Relaxed structures: Ca3MgPd8

In Ca3MgPd8, one Ca atom in 12 (next to 3 Ca, 1 Mg and 12 Pd) was replaced by Ti, Cd or Hf. All runs used one cell of 48 atoms, in which the atoms and the lattice relaxed.

Ca3MgPd8 (R3m), relaxed in r2SCAN:
{"group": "R3m", "cell": {"a": 5.376, "c": 26.36}, "sites": [["Ca", "3a", 0, 0, 0.4935], ["Ca", "3a", 0, 0, 0.8727], ["Ca", "3a", 0, 0, 0.9998], ["Mg", "3a", 0, 0, 0.3703], ["Pd", "3a", 0, 0, 0.1847], ["Pd", "3a", 0, 0, 0.685], ["Pd", "9b", 0.0019, 0.501, 0.9359], ["Pd", "9b", 0.1671, 0.3341, 0.7669]]}

Ca3MgPd8 (R3m), relaxed in PBEsol:
{"group": "R3m", "cell": {"a": 5.337, "c": 26.161}, "sites": [["Ca", "3a", 0, 0, 0.4941], ["Ca", "3a", 0, 0, 0.8726], ["Ca", "3a", 0, 0, 0.9994], ["Mg", "3a", 0, 0, 0.3708], ["Pd", "3a", 0, 0, 0.1846], ["Pd", "3a", 0, 0, 0.6849], ["Pd", "9b", 0.0019, 0.5009, 0.9358], ["Pd", "9b", 0.1671, 0.3342, 0.7669]]}

Ti substituting for Ca (next to 3 Ca, 1 Mg and 12 Pd) in Ca3MgPd8 (R3m), 1 in 12, spin-polarized, relaxed in r2SCAN:
{"group": "R3m", "cell": {"a": 10.717, "c": 26.414}, "sites": [["Ca", "3a", 0, 0, 0.3731], ["Ca", "3a", 0, 0, 0.4997], ["Ca", "9b", 0.1674, 0.3348, 0.8337], ["Ca", "9b", 0.168, 0.336, 0.3277], ["Ca", "9b", 0.1751, 0.3502, 0.7058], ["Mg", "3a", 0, 0, 0.8614], ["Mg", "9b", 0.1667, 0.3335, 0.2041], ["Pd", "3a", 0, 0, 0.1887], ["Pd", "3a", 0, 0, 0.6846], ["Pd", "9b", 0.0112, 0.5056, 0.6857], ["Pd", "9b", 0.0835, 0.167, 0.6], ["Pd", "9b", 0.0838, 0.1676, 0.1063], ["Pd", "9b", 0.1661, 0.0831, 0.7684], ["Pd", "9b", 0.1667, 0.3335, 0.5183], ["Pd", "9b", 0.1688, 0.0844, 0.2694], ["Pd", "18c", 0.0839, 0.4163, 0.1024], ["Pd", "18c", 0.0878, 0.4208, 0.6011], ["Ti", "3a", 0, 0, 0.9701]]}

Ti substituting for Ca (next to 3 Ca, 1 Mg and 12 Pd) in Ca3MgPd8 (R3m), 1 in 12, spin-polarized, relaxed in PBEsol:
{"group": "R3m", "cell": {"a": 10.629, "c": 26.182}, "sites": [["Ca", "3a", 0, 0, 0.3728], ["Ca", "3a", 0, 0, 0.4994], ["Ca", "9b", 0.1671, 0.3341, 0.8332], ["Ca", "9b", 0.1674, 0.3348, 0.3278], ["Ca", "9b", 0.1721, 0.3442, 0.7058], ["Mg", "3a", 0, 0, 0.8662], ["Mg", "9b", 0.1668, 0.3335, 0.2043], ["Pd", "3a", 0, 0, 0.1875], ["Pd", "3a", 0, 0, 0.6849], ["Pd", "9b", 0.0017, 0.5008, 0.1848], ["Pd", "9b", 0.0124, 0.5062, 0.6851], ["Pd", "9b", 0.0833, 0.1666, 0.1044], ["Pd", "9b", 0.0834, 0.1668, 0.6004], ["Pd", "9b", 0.166, 0.083, 0.7689], ["Pd", "9b", 0.1688, 0.0844, 0.2689], ["Pd", "18c", 0.0838, 0.416, 0.1019], ["Pd", "18c", 0.0893, 0.4221, 0.601], ["Ti", "3a", 0, 0, 0.9779]]}

Cd substituting for Ca (next to 3 Ca, 1 Mg and 12 Pd) in Ca3MgPd8 (R3m), 1 in 12, relaxed in r2SCAN:
{"group": "R3m", "cell": {"a": 10.732, "c": 26.315}, "sites": [["Ca", "3a", 0, 0, 0.3723], ["Ca", "3a", 0, 0, 0.4998], ["Ca", "9b", 0.0034, 0.5017, 0.4992], ["Ca", "9b", 0.1674, 0.3348, 0.3273], ["Ca", "9b", 0.173, 0.3459, 0.7045], ["Cd", "3a", 0, 0, 0.9928], ["Mg", "3a", 0, 0, 0.8794], ["Mg", "9b", 0.0036, 0.5018, 0.8703], ["Pd", "3a", 0, 0, 0.1853], ["Pd", "3a", 0, 0, 0.6843], ["Pd", "9b", 0.0019, 0.501, 0.6846], ["Pd", "9b", 0.0832, 0.1665, 0.5999], ["Pd", "9b", 0.0836, 0.1671, 0.1027], ["Pd", "9b", 0.1658, 0.0829, 0.7683], ["Pd", "9b", 0.1669, 0.3338, 0.518], ["Pd", "9b", 0.167, 0.0835, 0.2668], ["Pd", "18c", 0.0004, 0.2483, 0.9338], ["Pd", "18c", 0.084, 0.4166, 0.1025]]}

Cd substituting for Ca (next to 3 Ca, 1 Mg and 12 Pd) in Ca3MgPd8 (R3m), 1 in 12, relaxed in PBEsol:
{"group": "R3m", "cell": {"a": 10.655, "c": 26.11}, "sites": [["Ca", "3a", 0, 0, 0.3722], ["Ca", "3a", 0, 0, 0.4994], ["Ca", "9b", 0.0024, 0.5012, 0.4989], ["Ca", "9b", 0.1672, 0.3345, 0.3279], ["Ca", "9b", 0.1725, 0.3449, 0.7045], ["Cd", "3a", 0, 0, 0.9929], ["Mg", "3a", 0, 0, 0.8779], ["Mg", "9b", 0.0026, 0.5013, 0.8708], ["Pd", "3a", 0, 0, 0.1851], ["Pd", "3a", 0, 0, 0.6845], ["Pd", "9b", 0.0001, 0.5, 0.1847], ["Pd", "9b", 0.002, 0.501, 0.6846], ["Pd", "9b", 0.0832, 0.1664, 0.6001], ["Pd", "9b", 0.0835, 0.1669, 0.1022], ["Pd", "9b", 0.1658, 0.0829, 0.7686], ["Pd", "9b", 0.1671, 0.0835, 0.2668], ["Pd", "18c", 0.0003, 0.2482, 0.9338], ["Pd", "18c", 0.0839, 0.4165, 0.1024]]}

Hf substituting for Ca (next to 3 Ca, 1 Mg and 12 Pd) in Ca3MgPd8 (R3m), 1 in 12, relaxed in r2SCAN:
{"group": "R3m", "cell": {"a": 10.726, "c": 26.346}, "sites": [["Ca", "3a", 0, 0, 0.8728], ["Ca", "3a", 0, 0, 0.9999], ["Ca", "9b", 0.1668, 0.3336, 0.8264], ["Ca", "9b", 0.1672, 0.3344, 0.3335], ["Ca", "9b", 0.1676, 0.3352, 0.2066], ["Hf", "3a", 0, 0, 0.4848], ["Mg", "3a", 0, 0, 0.3665], ["Mg", "9b", 0.1671, 0.3342, 0.7028], ["Pd", "3a", 0, 0, 0.1853], ["Pd", "3a", 0, 0, 0.6859], ["Pd", "9b", 0.0023, 0.5011, 0.6853], ["Pd", "9b", 0.0102, 0.5051, 0.1849], ["Pd", "9b", 0.0828, 0.1655, 0.6019], ["Pd", "9b", 0.0834, 0.1668, 0.1008], ["Pd", "9b", 0.166, 0.083, 0.2697], ["Pd", "9b", 0.1686, 0.0843, 0.7677], ["Pd", "18c", 0.0839, 0.4159, 0.6023], ["Pd", "18c", 0.09, 0.4226, 0.1015]]}

Hf substituting for Ca (next to 3 Ca, 1 Mg and 12 Pd) in Ca3MgPd8 (R3m), 1 in 12, relaxed in PBEsol:
{"group": "R3m", "cell": {"a": 10.648, "c": 26.124}, "sites": [["Ca", "3a", 0, 0, 0.3727], ["Ca", "3a", 0, 0, 0.4997], ["Ca", "9b", 0.0002, 0.5001, 0.3731], ["Ca", "9b", 0.0004, 0.5002, 0.9937], ["Ca", "9b", 0.1671, 0.3342, 0.8331], ["Hf", "3a", 0, 0, 0.9881], ["Mg", "3a", 0, 0, 0.8684], ["Mg", "9b", 0.1671, 0.3342, 0.2036], ["Pd", "3a", 0, 0, 0.1845], ["Pd", "3a", 0, 0, 0.6852], ["Pd", "9b", 0.0012, 0.5006, 0.1854], ["Pd", "9b", 0.0057, 0.5028, 0.6847], ["Pd", "9b", 0.0826, 0.1652, 0.1001], ["Pd", "9b", 0.0834, 0.1668, 0.6007], ["Pd", "9b", 0.166, 0.083, 0.7696], ["Pd", "9b", 0.1684, 0.0842, 0.2667], ["Pd", "18c", 0.0838, 0.4158, 0.1025], ["Pd", "18c", 0.0898, 0.4225, 0.6018]]}
